Relaxed structures: Zr2GeSiO8

One point defect at a time was put into Zr2GeSiO8: Zr vacancy (site 1 of 2); Si-on-Zr antisite (site 1 of 2); Si-on-Zr antisite (site 2 of 2). The perfect cell has 24 atoms. Its lattice was held, and the atoms relaxed.

A neutral Zr vacancy (site 1 of 2) in Zr2GeSiO8 (I-4), 24-atom cell, spin-polarized, relaxed in PBE (Quantum ESPRESSO):
23
Lattice="-2.4214 -2.4214 -5.3335 2.4214 2.4214 -5.3335 4.8428 -4.8428 0" pbc="T T T"
Si 0 0 -10.638
O 3.442 -3.193 -8.884
O 1.4 -1.649 -8.884
Ge 0.041 -2.414 -8.008
Ge 4.801 -2.429 -8.008
O 0.862 -3.803 -7.153
O 3.98 -1.04 -7.153
O 5.638 -3.673 -7.092
O -0.795 -1.17 -7.092
O 2.998 -3.593 -6.332
O 1.845 -1.25 -6.332
Si 2.421 -2.421 -5.28
O 1.119 -3.169 -4.571
O 3.723 -1.674 -4.571
O 6.193 -3.171 -4.294
O -1.351 -1.671 -4.294
O 3.581 -3.905 -3.526
O 1.262 -0.938 -3.526
Zr 4.901 -2.562 -2.695
Zr -0.058 -2.281 -2.695
O 4.036 -3.662 -0.815
O 0.807 -1.181 -0.815
Zr 2.421 -2.421 -0.015

A neutral Si-on-Zr antisite (site 1 of 2) in Zr2GeSiO8 (I-4), 24-atom cell, relaxed in PBE (Quantum ESPRESSO):
24
Lattice="-2.4214 -2.4214 -5.3335 2.4214 2.4214 -5.3335 4.8428 -4.8428 0" pbc="T T T"
O 3.434 -3.362 -8.865
O 1.39 -1.654 -8.794
Ge 0.08 -2.382 -7.849
O 5.637 -3.69 -7.201
O 3.912 -1.152 -7.104
O -0.722 -0.922 -7.053
O 0.924 -3.717 -6.988
O 3.373 -3.684 -6.05
O 1.494 -1.067 -6.051
Si 4.971 -4.522 -5.903
Si 7.202 -2.476 -5.286
Si 2.406 -2.387 -5.326
Zr 4.782 -0.044 -5.295
O 5.847 -3.429 -4.735
O 1.253 -3.253 -4.465
O 3.591 -1.617 -4.467
O -1.355 -1.728 -4.362
O 3.711 -4.02 -3.433
O 1.203 -0.798 -3.336
Ge 2.305 -4.812 -2.798
Zr 0.029 -2.304 -2.757
Zr 4.744 -2.533 -2.621
O 4.026 -3.646 -0.781
O 0.799 -1.219 -0.793

A neutral Si-on-Zr antisite (site 2 of 2) in Zr2GeSiO8 (I-4), 24-atom cell, relaxed in PBE (Quantum ESPRESSO):
24
Lattice="-2.4214 -2.4214 -5.3335 2.4214 2.4214 -5.3335 4.8428 -4.8428 0" pbc="T T T"
O 3.55 -3.215 -8.854
O 1.495 -1.381 -8.651
Ge 4.846 -2.422 -7.856
Si 2.231 -0.304 -7.428
O 3.841 -0.897 -7.288
O 0.851 -3.722 -7.2
O -0.855 -1.114 -7.169
O 0.974 0.87 -7.249
O 3.481 -3.448 -6.255
O 1.661 -1.22 -6.106
Si 7.132 -2.452 -5.402
Zr 0.055 -4.685 -5.333
Si 2.56 -2.417 -5.295
Zr -0.068 -0.134 -5.227
O 1.36 -3.315 -4.691
O -1.419 -1.517 -4.702
O 5.979 -3.229 -4.497
O 3.68 -1.489 -4.487
O 1.093 -0.842 -3.579
O 3.679 -3.997 -3.545
Ge 2.416 0.013 -2.767
Zr 4.871 -2.402 -2.739
O 3.767 -3.805 -0.991
O 0.725 -1.306 -0.749
